Crystal record: Si20H46N2O2Zn2 (P-1)

This crystal was built from C20H46N2O2Zn2 (P-1) by replacing C by Si.

Method
The geometry is from HSE06+D3 (VASP, 520 eV cutoff) under symmetry constraints. Values from r2SCAN+D3(BJ) (our DFT code) follow a separate relaxation.

Computing times, on virtual CPUs of a shared AMD EPYC server
Method | k-points | One run
HSE06+D3 (VASP) | 2×2×2 | not given
r2SCAN+D3(BJ) (our DFT code) | 2×2×2 | 87 s on 2 CPUs
mBEEF (VASP) | 2×2×2 | not given
DD-PBE0 (VASP) | 1×1×1 | not given
One run is the wall time to compute the 72-atom cell from scratch, at fixed geometry with those k-points, plus any analysis of its bands, orbitals and charges, which differs between methods. One run of DD-PBE0 (VASP) leaves out the run for its permittivity. Semilocal runs correct the energies, forces and stresses of HSE06+D3 (VASP) for a coarse k-mesh, and a single run's time leaves them out.

An atom moved by 1.5 Å as the cell relaxed, so its bonds may not be those that it was built with. The cell's proportions changed by 24% as it relaxed. HSE06+D3 (VASP): In tests on layered crystals, this functional mostly had a layer's own lattice within 1%, but put the layers 2 to 3% too far apart. The HSE06+D3 k-mesh is coarse, which can put its gap about 0.05 eV off.

Structure
The crystal is triclinic (P-1). Its primitive cell in extended XYZ format, in Å:
72
Lattice="11.1811 -0.3482 -0.0706 5.0111 8.6729 0.7052 3.017 2.3935 10.5139" pbc="T T T"
H 8.312 2.808 4.782
H 10.897 7.91 6.367
H 6.435 1.699 3.82
H 12.774 9.02 7.329
H 14.264 8.112 5.079
H 4.946 2.606 6.07
H 10.473 0.634 2.686
H 8.736 10.084 8.462
H 13.51 8.094 2.794
H 5.7 2.624 8.354
H 10.856 8.06 2.931
H 8.353 2.659 8.218
H 9.317 8.242 1.071
H 9.892 2.477 10.077
H 8.691 5.72 4.531
H 10.518 4.999 6.617
H 12.036 2.782 2.563
H 7.173 7.936 8.585
H 10.749 4.048 4.153
H 8.46 6.67 6.996
H 12.888 4.884 3.413
H 6.321 5.834 7.736
H 16.004 6.85 9.737
H 3.205 3.868 1.412
H 16.418 8.912 10.91
H 2.792 1.806 0.238
H 14.922 8.876 9.006
H 4.287 1.843 2.143
H 6.306 8.241 5.759
H 12.903 2.478 5.39
H 1.841 0.939 3.156
H 17.368 9.779 7.993
H 8.533 9.172 5.538
H 10.676 1.546 5.61
H 5.879 8.186 1.659
H 13.33 2.533 9.49
H 4.908 6.099 0.905
H 14.301 4.62 10.244
H 10.183 9.127 10.76
H 9.026 1.591 0.389
H 4.502 6.243 4.068
H 14.707 4.475 7.081
H 6.238 4.891 5.08
H 12.971 5.827 6.069
H 4.967 4.05 3.188
H 14.242 6.668 7.96
Si 7.813 2.183 3.524
Si 11.396 8.535 7.624
Si 14.118 8.943 3.854
Si 5.091 1.775 7.295
Si 10.648 5.325 1.226
Si 8.561 5.393 9.923
Si 9.844 7.331 2.123
Si 9.365 3.387 9.025
Si 8.125 6.725 3.592
Si 11.084 3.993 7.556
Si 11.664 4.156 2.987
Si 7.545 6.563 8.162
Si 15.384 8.117 10.196
Si 3.826 2.601 0.952
Si 7.384 8.595 4.799
Si 11.825 2.123 6.349
Si 6.159 6.766 1.329
Si 13.05 3.952 9.819
Si 5.574 5.246 3.806
Si 13.635 5.473 7.342
N 6.789 5.927 2.732
N 12.42 4.792 8.416
O 9.334 4.511 0.64
O 9.875 6.208 10.508
Zn 7.853 3.67 1.706
Zn 11.356 7.048 9.443

Properties
Property | HSE06+D3 | r2SCAN+D3(BJ)
Band gap (eV) | 4.25 | 3.37
Formation energy (eV/atom) | n/a | −0.110
Volume per atom (Å³) | 14.16 | 13.36

In HSE06+D3 the gap is nearly direct. The hybrid DD-PBE0 in the program VASP disagrees on the band gap, giving 5.45 eV.

Stability
At 0 K, rVV10 in our DFT code finds no imaginary vibration at the zone centre.